RuNi5Cu2 (Immm)

The starting structure is a calculated one from the Alexandria database (agm005880890).

Method
VASP relaxed the cell in r2SCAN, with PBE PAW potentials (Ni, Cu, Ru_pv), a 500 eV cutoff, Gaussian smearing of 0.1 eV. A copy was also relaxed with PBEsol (VASP) and the machine-learned potential SevenNet-l3i5.

Computing times, on virtual CPUs of a shared Intel Xeon server
Method | k-points | One run
r2SCAN (VASP) | 10×10×10 | not given
r2SCAN (GPAW) | 10×10×10 | 33 min on 8 CPUs
PBEsol (VASP) | 10×10×10 | not given
SevenNet-l3i5 | n/a | under 1 s on 1 CPU
PBEsol+DMFT (w2dynamics) | 8×8×8 | not given
One run is the wall time to compute the 8-atom cell from scratch, at fixed geometry with those k-points, plus any analysis of its bands, orbitals and charges, which differs between methods. DMFT's k-points and times are for primitive cells, which can have fewer atoms, and one run covers its bands and all the iterations of its loop.

r2SCAN tends to overstate a metal's moments. The density of states is a broadened average over interpolated bands, and can be 20% or more from the value at the Fermi level itself. The spins were started parallel, and another order may lie lower.

Structure
data_RuNi5Cu2
_symmetry_space_group_name_H-M 'Immm'
_symmetry_Int_Tables_number 71
_cell_length_a 5.032
_cell_length_b 5.1
_cell_length_c 7.049
_cell_angle_alpha 90
_cell_angle_beta 90
_cell_angle_gamma 90
loop_
_atom_site_label
_atom_site_fract_x
_atom_site_fract_y
_atom_site_fract_z
Ni1 0 0 0
Ni2 0.25 0.25 0.25
Cu1 0 0 0.5
Cu2 0 0.5 0
Ru1 0.5 0 0

Stability
At 0 K, SevenNet-l3i5 finds no imaginary vibration in a supercell of 64 atoms. In r2SCAN it is unstable against its elements.

Properties
Property | r2SCAN | PBEsol | SevenNet-l3i5
Formation energy (eV/atom) | 0.098 | 0.094 | 0.085
Spin moment per atom (μB) | 0.59 | 0.20 | n/a
Volume per atom (Å³) | 11.31 | 11.01 | 11.47
Bulk modulus (GPa) | n/a | n/a | 207
Density of states within 0.4 eV of E_F (states/eV per atom) | 0.96 | 1.47 | n/a

It has no band gap in r2SCAN, and the states at the Fermi level are mainly Ni d. Local-orbital LDA in the program SIESTA disagrees on the spin moment per atom, giving 0.03 μB. Dynamical mean-field theory (PBEsol+DMFT in w2dynamics; U = 8.5 eV and J = 0.93 eV on Ni d; U = 4.7 eV and J = 0.62 eV on Ru d) describes the paramagnet at 600 K. Such results depend on U and J. The paramagnet is a Fermi liquid. It has a mass enhancement of 1.8 and no large unscreened d moment.